Computed properties of Ba8Mg2InSn (I4/mmm)

Ba8Mg2InSn was modelled from Ba4MgIn (P4/mmm) by replacing 50% of the In by Sn in an ordered pattern.

How was it computed?
VASP relaxed the cell in r2SCAN, with PBE PAW potentials (Mg, In_d, Sn_d, Ba_sv_GW), a 520 eV cutoff, Gaussian smearing of 0.1 eV. A copy was also relaxed with PBEsol (VASP), the machine-learned potential PET-MAD-S 1.6 and N12 (VASP).

Computing times, on virtual CPUs of a shared AMD EPYC server
Method | k-points | One run
r2SCAN (VASP) | 5×5×5 | 3.6 min on 16 CPUs
PBEsol (VASP) | 5×5×5 | 2.7 min on 8 CPUs
N12 (VASP) | 5×5×5 | 4.1 min on 16 CPUs
PET-MAD-S 1.6 | n/a | under 1 s on 1 CPU
One run is the wall time to compute the 12-atom cell from scratch, at fixed geometry with those k-points, plus any analysis of its bands, orbitals and charges, which differs between methods.

N12 is a nonseparable gradient functional of the Minnesota family, fitted to molecules and solids. The density of states is a broadened average over interpolated bands, and can be 20% or more from the value at the Fermi level itself.

Where are the atoms?
data_Ba8Mg2InSn
_symmetry_space_group_name_H-M 'I4/mmm'
_symmetry_Int_Tables_number 139
_cell_length_a 6.119
_cell_length_b 6.119
_cell_length_c 31.432
_cell_angle_alpha 90
_cell_angle_beta 90
_cell_angle_gamma 90
loop_
_atom_site_label
_atom_site_fract_x
_atom_site_fract_y
_atom_site_fract_z
Mg1 0 0.5 0.25
Sn1 0 0 0.5
In1 0 0 0
Ba1 0 0.5 0.0625
Ba2 0 0 0.3174
Ba3 0 0 0.1821

What is known of its stability?
At 0 K, PET-MAD-S 1.6 finds no imaginary vibration in a supercell of 48 atoms.

What does the calculation predict?
Method | Formation energy (eV/atom) | Volume per atom (Å³) | Bulk modulus (GPa) | Density of states within 0.4 eV of E_F (states/eV per atom)
r2SCAN | −0.264 | 49.04 | n/a | 0.91
PBEsol | −0.229 | 45.16 | n/a | 1.01
PET-MAD-S 1.6 | −0.270 | 48.50 | 12 | n/a
N12 | n/a | 47.22 | n/a | 1.03

It has no band gap in r2SCAN.